Relaxed structures: Sc3InGa2N6

One point defect at a time was put into Sc3InGa2N6: Sc-on-Ga antisite (site 1 of 2); Ga vacancy (site 2 of 2); Sc vacancy (site 2 of 3). The perfect cell has 24 atoms. Its lattice was held, and the atoms relaxed.

Sc3InGa2N6 (Cm), relaxed in r2SCAN:
{"group": "Cm", "cell": {"a": 16.173, "b": 3.15, "c": 5.466, "beta": 109.37}, "sites": [["Ga", "2a", 0.1653, 0.5, 0.3337], ["Ga", "2a", 0.3313, 0, 0.6626], ["In", "2a", 0.3333, 0.5, 0.1697], ["N", "2a", 0.0847, 0, 0.4161], ["N", "2a", 0.0852, 0.5, 0.9121], ["N", "2a", 0.245, 0, 0.272], ["N", "2a", 0.2526, 0.5, 0.7396], ["N", "2a", 0.415, 0.5, 0.5893], ["N", "2a", 0.4185, 0, 0.0762], ["Sc", "2a", 0.0001, 0.5, 0.4999], ["Sc", "2a", 0.1692, 0, 0.8314], ["Sc", "2a", 0.5, 0.5, 0.9975]]}

Sc3InGa2N6 (Cm), relaxed in r2SCAN+rVV10:
{"group": "Cm", "cell": {"a": 16.136, "b": 3.143, "c": 5.453, "beta": 109.39}, "sites": [["Ga", "2a", 0.1652, 0.5, 0.3336], ["Ga", "2a", 0.3314, 0, 0.6629], ["In", "2a", 0.3332, 0.5, 0.1697], ["N", "2a", 0.0846, 0, 0.4161], ["N", "2a", 0.0853, 0.5, 0.9124], ["N", "2a", 0.245, 0, 0.2718], ["N", "2a", 0.2526, 0.5, 0.7392], ["N", "2a", 0.415, 0.5, 0.5894], ["N", "2a", 0.4184, 0, 0.0758], ["Sc", "2a", 0, 0, 0.9976], ["Sc", "2a", 0.0001, 0.5, 0.4998], ["Sc", "2a", 0.1693, 0, 0.8316]]}

A neutral Sc-on-Ga antisite (site 1 of 2) in Sc3InGa2N6 (Cm), 24-atom cell, relaxed in r2SCAN:
24
Lattice="-6.299 0 0 -3.1495 -1.8571 -5.1404 1.5748 -6.2637 5.1144" pbc="T T T"
N -7.876 -2.765 -3.839
N -4.722 -2.77 -3.828
Sc -6.301 -3.662 -2.554
Sc -3.148 -3.658 -2.555
N -6.291 -1.811 -1.309
N -3.158 -1.817 -1.31
N -4.725 -4.522 -1.184
N -1.574 -4.532 -1.237
Sc -7.869 -8.102 -0.03
Sc -4.73 -8.113 -0.025
Ga -6.282 -5.392 -0.004
Ga -3.166 -5.394 -0.006
Ga -4.725 -2.679 -0.03
Sc -1.574 -2.739 -0.003
N -4.726 -6.308 1.204
N -1.573 -6.276 1.194
N -6.256 -3.591 1.175
N -3.191 -3.591 1.176
Sc -6.296 -7.186 2.529
Sc -3.152 -7.187 2.534
In -4.724 -4.483 2.545
In -1.574 -4.492 2.557
N -3.145 -5.382 3.888
N -0.005 -5.381 3.889

A neutral Sc-on-Ga antisite (site 1 of 2) in Sc3InGa2N6 (Cm), 24-atom cell, relaxed in PBEsol:
24
Lattice="-6.2807 0 0 -3.1403 -1.8516 -5.1239 1.5702 -6.2312 5.093" pbc="T T T"
N -4.708 -2.762 -3.816
N -7.853 -2.75 -3.823
Sc -6.282 -3.649 -2.547
Sc -3.139 -3.645 -2.548
N -6.277 -1.799 -1.31
N -3.144 -1.806 -1.312
N -4.711 -4.499 -1.184
N -1.569 -4.503 -1.238
Sc -7.847 -8.067 -0.034
Sc -4.716 -8.078 -0.029
Ga -6.265 -5.368 -0.007
Ga -3.156 -5.37 -0.01
Ga -4.712 -2.651 -0.037
Sc -1.57 -2.725 -0.004
N -4.711 -6.287 1.198
N -1.569 -6.252 1.185
N -6.238 -3.568 1.166
N -3.182 -3.566 1.168
Sc -6.278 -7.153 2.517
Sc -3.144 -7.151 2.519
In -4.711 -4.461 2.534
In -1.57 -4.472 2.547
N -3.136 -5.365 3.876
N -0.004 -5.359 3.878

A neutral Sc-on-Ga antisite (site 1 of 2) in Sc3InGa2N6 (Cm), 24-atom cell, relaxed in r2SCAN+rVV10:
24
Lattice="-6.2865 0 0 -3.1432 -1.8519 -5.1287 1.5716 -6.2488 5.1037" pbc="T T T"
N -7.86 -2.759 -3.83
N -4.713 -2.763 -3.819
Sc -6.288 -3.654 -2.547
Sc -3.142 -3.651 -2.548
N -6.278 -1.806 -1.306
N -3.152 -1.812 -1.307
N -4.715 -4.51 -1.181
N -1.571 -4.522 -1.233
Sc -7.853 -8.083 -0.028
Sc -4.721 -8.094 -0.024
Ga -6.271 -5.381 -0.005
Ga -3.159 -5.383 -0.007
Ga -4.716 -2.671 -0.03
Sc -1.571 -2.732 -0.003
N -4.717 -6.293 1.202
N -1.57 -6.261 1.192
N -6.244 -3.582 1.172
N -3.185 -3.582 1.174
Sc -6.284 -7.168 2.524
Sc -3.146 -7.168 2.528
In -4.715 -4.473 2.539
In -1.571 -4.479 2.551
N -3.139 -5.367 3.881
N -0.005 -5.366 3.882

A neutral Ga vacancy (site 2 of 2) in Sc3InGa2N6 (Cm), 24-atom cell, relaxed in r2SCAN:
23
Lattice="-6.299 0 0 -3.1495 -1.8571 -5.1404 1.5748 -6.2637 5.1144" pbc="T T T"
N -7.884 -2.747 -3.822
N -4.708 -2.684 -3.8
Sc -6.284 -3.611 -2.581
Sc -3.162 -3.708 -2.499
Sc -1.579 -0.977 -2.521
N -7.783 -4.468 -1.295
N -4.817 -4.467 -1.287
N -3.164 -1.861 -1.245
N -6.27 -1.829 -1.243
Ga -4.681 -2.787 -0.073
Ga -1.643 -2.84 -0.059
Sc -4.694 -8.052 -0.014
Sc -1.591 -8.089 -0.001
Ga -6.297 -5.407 -0.024
N -6.321 -3.585 1.12
N -3.167 -3.395 1.179
N -4.821 -6.354 1.292
N -1.474 -6.361 1.288
Sc -3.141 -7.122 2.488
In -4.727 -4.489 2.525
In -1.571 -4.49 2.53
N 0.01 -5.521 3.836
N -3.144 -5.346 3.886

A neutral Ga vacancy (site 2 of 2) in Sc3InGa2N6 (Cm), 24-atom cell, relaxed in PBEsol:
23
Lattice="-6.2807 0 0 -3.1403 -1.8516 -5.1239 1.5702 -6.2312 5.093" pbc="T T T"
N -7.86 -2.738 -3.806
N -4.695 -2.682 -3.789
Sc -6.265 -3.598 -2.571
Sc -3.15 -3.695 -2.485
Sc -1.576 -0.973 -2.515
N -4.797 -4.45 -1.287
N -7.764 -4.447 -1.291
N -3.157 -1.842 -1.253
N -6.254 -1.818 -1.249
Ga -4.671 -2.758 -0.072
Ga -1.629 -2.796 -0.058
Sc -1.586 -8.054 -0.005
Sc -4.683 -8.017 -0.019
Ga -6.279 -5.382 -0.028
N -6.299 -3.56 1.109
N -3.157 -3.376 1.17
N -4.804 -6.329 1.281
N -1.476 -6.338 1.276
Sc -3.132 -7.087 2.474
In -4.713 -4.471 2.516
In -1.567 -4.473 2.516
N 0.01 -5.499 3.831
N -3.136 -5.335 3.875

A neutral Ga vacancy (site 2 of 2) in Sc3InGa2N6 (Cm), 24-atom cell, relaxed in r2SCAN+rVV10:
23
Lattice="-6.2865 0 0 -3.1432 -1.8519 -5.1287 1.5716 -6.2488 5.1037" pbc="T T T"
N -7.867 -2.745 -3.816
N -4.699 -2.687 -3.796
Sc -6.271 -3.604 -2.572
Sc -3.155 -3.701 -2.487
Sc -1.577 -0.974 -2.518
N -7.769 -4.457 -1.284
N -4.805 -4.459 -1.278
N -3.158 -1.853 -1.244
N -6.258 -1.824 -1.243
Ga -4.674 -2.773 -0.067
Ga -1.634 -2.819 -0.053
Sc -1.587 -8.069 -0.003
Sc -4.686 -8.034 -0.016
Ga -6.286 -5.393 -0.022
N -6.306 -3.573 1.119
N -3.159 -3.392 1.178
N -4.81 -6.337 1.286
N -1.473 -6.344 1.281
Sc -3.135 -7.104 2.481
In -4.717 -4.477 2.52
In -1.568 -4.479 2.523
N 0.01 -5.504 3.827
N -3.138 -5.337 3.877

A neutral Sc vacancy (site 2 of 3) in Sc3InGa2N6 (Cm), 24-atom cell, spin-polarized, relaxed in r2SCAN:
23
Lattice="-6.299 0 0 -3.1495 -1.8571 -5.1404 1.5748 -6.2637 5.1144" pbc="T T T"
Sc -6.288 -1.873 -5.124
N -4.721 -2.885 -3.899
N -7.868 -2.748 -3.817
Sc -6.263 -3.61 -2.554
Sc -7.86 -0.943 -2.557
Sc -3.174 -3.617 -2.532
N -4.709 -4.505 -1.254
N -1.576 -4.543 -1.208
N -6.353 -1.892 -1.2
N -3.085 -1.885 -1.196
Ga -6.24 -5.285 -0.083
Ga -4.71 -2.617 -0.113
Ga -3.16 -5.428 0.028
Ga -1.583 -2.722 -0.013
Sc 0 -0.034 0.011
N -4.812 -6.224 1.126
N -6.293 -3.591 1.126
N -3.167 -3.609 1.133
N -1.577 -6.269 1.157
In -1.605 -4.548 2.549
In -4.7 -4.539 2.552
N -0.005 -5.409 3.879
N -3.161 -5.216 4.018

A neutral Sc vacancy (site 2 of 3) in Sc3InGa2N6 (Cm), 24-atom cell, spin-polarized, relaxed in PBEsol (doubtful):
23
Lattice="-6.2807 0 0 -3.1403 -1.8516 -5.1239 1.5702 -6.2312 5.093" pbc="T T T"
Sc -6.273 -1.868 -5.088
Sc -3.147 -1.865 -5.089
N -4.715 -2.866 -3.874
N -7.847 -2.718 -3.794
Sc -1.57 -0.924 -2.551
Sc -6.249 -3.588 -2.515
Sc -3.165 -3.612 -2.526
N -4.698 -4.505 -1.275
N -1.581 -4.53 -1.272
N -6.344 -1.876 -1.192
N -3.079 -1.875 -1.191
Ga -4.705 -2.596 -0.111
Ga -3.141 -5.421 0.032
Ga -6.276 -5.317 -0.039
Ga -1.576 -2.658 -0.003
N -4.79 -6.2 1.111
N -1.496 -6.203 1.118
N -6.258 -3.551 1.107
N -3.163 -3.591 1.096
In -4.679 -4.532 2.531
In -1.608 -4.541 2.538
N 0 -5.39 3.881
N -3.141 -5.227 3.987

A neutral Sc vacancy (site 2 of 3) in Sc3InGa2N6 (Cm), 24-atom cell, spin-polarized, relaxed in r2SCAN+rVV10:
23
Lattice="-6.2865 0 0 -3.1432 -1.8519 -5.1287 1.5716 -6.2488 5.1037" pbc="T T T"
Sc -6.277 -1.867 -5.112
N -4.712 -2.876 -3.89
N -7.853 -2.742 -3.809
Sc -7.847 -0.939 -2.553
Sc -6.251 -3.603 -2.546
Sc -3.167 -3.611 -2.526
N -4.701 -4.496 -1.247
N -1.574 -4.529 -1.206
N -6.339 -1.885 -1.198
N -3.082 -1.877 -1.196
Ga -6.234 -5.278 -0.075
Ga -4.702 -2.61 -0.11
Ga -3.154 -5.42 0.027
Ga -1.58 -2.715 -0.013
Sc -0.001 -0.032 0.013
N -4.797 -6.211 1.127
N -6.278 -3.579 1.125
N -3.159 -3.598 1.129
N -1.564 -6.25 1.151
In -4.69 -4.528 2.545
In -1.602 -4.537 2.543
N -0.004 -5.391 3.872
N -3.154 -5.209 4.004
